Relaxed structures: Ta3Pt

In Ta3Pt, a fraction x of the Pt atoms was replaced by Pd. Every composition used one cell of 8 atoms with 2 of these sites, and the atoms and the lattice relaxed.

Ta3Pt (Pm-3n), relaxed in LDA (Quantum ESPRESSO):
{"group": "Pm-3n", "cell": {"a": 5.096}, "sites": [["Pt", "2a", 0, 0, 0], ["Ta", "6c", 0, 0.5, 0.25]]}

Ta3Pt (Pm-3n), relaxed in SCAN (VASP):
{"group": "Pm-3n", "cell": {"a": 5.116}, "sites": [["Pt", "2a", 0, 0, 0], ["Ta", "6c", 0, 0.5, 0.25]]}

Ta3Pt (Pm-3n), relaxed in mBEEF (VASP):
{"group": "Pm-3n", "cell": {"a": 5.104}, "sites": [["Pt", "2a", 0, 0, 0], ["Ta", "6c", 0, 0.5, 0.25]]}

Ta3Pt (Pm-3n), relaxed in N12-SX (VASP):
{"group": "Pm-3n", "cell": {"a": 5.193}, "sites": [["Pt", "2a", 0, 0, 0], ["Ta", "6c", 0, 0.5, 0.25]]}

Ta3Pt (Pm-3n), relaxed in HSE06 (VASP):
{"group": "Pm-3n", "cell": {"a": 5.155}, "sites": [["Pt", "2a", 0, 0, 0], ["Ta", "6c", 0, 0.5, 0.25]]}

Ta3Pt (Pm-3n), relaxed in vdW-DF-cx (SIESTA):
{"group": "Pm-3n", "cell": {"a": 5.149}, "sites": [["Pt", "2a", 0, 0, 0], ["Ta", "6c", 0, 0.5, 0.25]]}

Ta6PdPt (Pm-3), relaxed in PBEsol (VASP):
{"group": "Pm-3", "cell": {"a": 5.135}, "sites": [["Pd", "1a", 0, 0, 0], ["Pt", "1b", 0.5, 0.5, 0.5], ["Ta", "6f", 0, 0.5, 0.2507]]}

Ta6PdPt (Pm-3), relaxed in LDA (Quantum ESPRESSO):
{"group": "Pm-3", "cell": {"a": 5.095}, "sites": [["Pd", "1a", 0, 0, 0], ["Pt", "1b", 0.5, 0.5, 0.5], ["Ta", "6f", 0, 0.5, 0.2507]]}

Ta6PdPt (Pm-3), relaxed in SCAN (VASP):
{"group": "Pm-3", "cell": {"a": 5.121}, "sites": [["Pd", "1a", 0, 0, 0], ["Pt", "1b", 0.5, 0.5, 0.5], ["Ta", "6f", 0, 0.5, 0.2508]]}

Ta6PdPt (Pm-3), relaxed in mBEEF (VASP):
{"group": "Pm-3", "cell": {"a": 5.107}, "sites": [["Pd", "1a", 0, 0, 0], ["Pt", "1b", 0.5, 0.5, 0.5], ["Ta", "6f", 0, 0.5, 0.2509]]}

Ta6PdPt (Pm-3), relaxed in N12-SX (VASP):
{"group": "Pm-3", "cell": {"a": 5.192}, "sites": [["Pd", "1a", 0, 0, 0], ["Pt", "1b", 0.5, 0.5, 0.5], ["Ta", "6f", 0, 0.5, 0.2503]]}

Ta6PdPt (Pm-3), relaxed in HSE06 (VASP):
{"group": "Pm-3", "cell": {"a": 5.154}, "sites": [["Pd", "1a", 0, 0, 0], ["Pt", "1b", 0.5, 0.5, 0.5], ["Ta", "6f", 0, 0.5, 0.2503]]}

Ta6PdPt (Pm-3), relaxed in vdW-DF-cx (SIESTA):
{"group": "Pm-3", "cell": {"a": 5.147}, "sites": [["Pd", "1a", 0, 0, 0], ["Pt", "1b", 0.5, 0.5, 0.5], ["Ta", "6f", 0, 0.5, 0.2506]]}

Ta3Pd (Pm-3n), relaxed in mBEEF (VASP):
{"group": "Pm-3n", "cell": {"a": 5.112}, "sites": [["Pd", "2a", 0, 0, 0], ["Ta", "6c", 0, 0.5, 0.25]]}

Ta3Pd (Pm-3n), relaxed in vdW-DF-cx (SIESTA):
{"group": "Pm-3n", "cell": {"a": 5.145}, "sites": [["Pd", "2a", 0, 0, 0], ["Ta", "6c", 0, 0.5, 0.25]]}
